Relaxed structures: SrHfPd2

Films of SrHfPd2 with (110) faces were cut to different thicknesses. Each has the bulk's composition, and bare surfaces. Indices refer to the conventional cell of the ordered crystal (P4/mmm). The in-plane lattice was held at the bulk's, and all atoms relaxed.

The (110) surface of SrHfPd2 (P4/mmm), 4.8 Å film, relaxed in r2SCAN (VASP):
8
Lattice="7.4725 0 0 0 4.8152 0 0 0 15.3894" pbc="T T F"
Sr 0 2.408 6.197
Hf 3.736 2.408 6.551
Pd 2.282 0 6.753
Pd 5.19 0 6.753
Pd 2.282 2.408 8.637
Pd 5.19 2.408 8.637
Hf 3.736 0 8.839
Sr 0 0 9.193

The (110) surface of SrHfPd2 (P4/mmm), 4.8 Å film, relaxed in PBEsol (GPAW):
8
Lattice="7.3868 0 0 0 4.7895 0 0 0 15.3894" pbc="T T F"
Sr 0 2.395 6.213
Hf 3.693 2.395 6.534
Pd 2.243 0 6.756
Pd 5.144 0 6.756
Pd 2.243 2.395 8.633
Pd 5.144 2.395 8.633
Hf 3.693 0 8.856
Sr 0 0 9.177

The (110) surface of SrHfPd2 (P4/mmm), 7.2 Å film, relaxed in r2SCAN (VASP):
12
Lattice="7.4725 0 0 0 4.8152 0 0 0 17.7789" pbc="T T F"
Sr 0 2.408 5.946
Pd 2.3 0 6.665
Pd 5.172 0 6.665
Hf 3.736 2.408 6.658
Sr 0 0 8.889
Hf 3.736 0 8.889
Pd 2.279 2.408 8.889
Pd 5.193 2.408 8.889
Pd 2.3 0 11.114
Pd 5.172 0 11.114
Hf 3.736 2.408 11.121
Sr 0 2.408 11.833

The (110) surface of SrHfPd2 (P4/mmm), 7.2 Å film, relaxed in PBEsol (GPAW):
12
Lattice="7.3868 0 0 0 4.7895 0 0 0 17.7789" pbc="T T F"
Sr 0 2.395 5.993
Pd 2.259 0 6.667
Pd 5.128 0 6.667
Hf 3.693 2.395 6.653
Sr 0 0 8.889
Hf 3.693 0 8.889
Pd 2.239 2.395 8.889
Pd 5.148 2.395 8.889
Pd 2.259 0 11.112
Pd 5.128 0 11.112
Hf 3.693 2.395 11.125
Sr 0 2.395 11.786

The (110) surface of SrHfPd2 (P4/mmm), 9.6 Å film, relaxed in r2SCAN (VASP):
16
Lattice="7.4725 0 0 0 4.8152 0 0 0 20.1683" pbc="T T F"
Sr 0 2.408 5.896
Hf 3.736 2.408 6.634
Pd 2.308 0 6.693
Pd 5.164 0 6.693
Sr 0 0 8.775
Pd 2.286 2.408 8.834
Pd 5.186 2.408 8.834
Hf 3.736 0 8.944
Hf 3.736 2.408 11.225
Pd 2.286 0 11.334
Pd 5.186 0 11.334
Sr 0 2.408 11.393
Hf 3.736 0 13.534
Pd 2.308 2.408 13.475
Pd 5.164 2.408 13.475
Sr 0 0 14.272

The (110) surface of SrHfPd2 (P4/mmm), 9.6 Å film, relaxed in PBEsol (GPAW):
16
Lattice="7.3868 0 0 0 4.7895 0 0 0 20.1683" pbc="T T F"
Sr 0 2.395 5.956
Hf 3.693 2.395 6.625
Pd 2.267 0 6.705
Pd 5.12 0 6.705
Sr 0 0 8.796
Pd 2.248 2.395 8.833
Pd 5.139 2.395 8.833
Hf 3.693 0 8.951
Hf 3.693 2.395 11.218
Pd 2.248 0 11.336
Pd 5.139 0 11.336
Sr 0 2.395 11.373
Hf 3.693 0 13.543
Pd 2.267 2.395 13.463
Pd 5.12 2.395 13.463
Sr 0 0 14.212
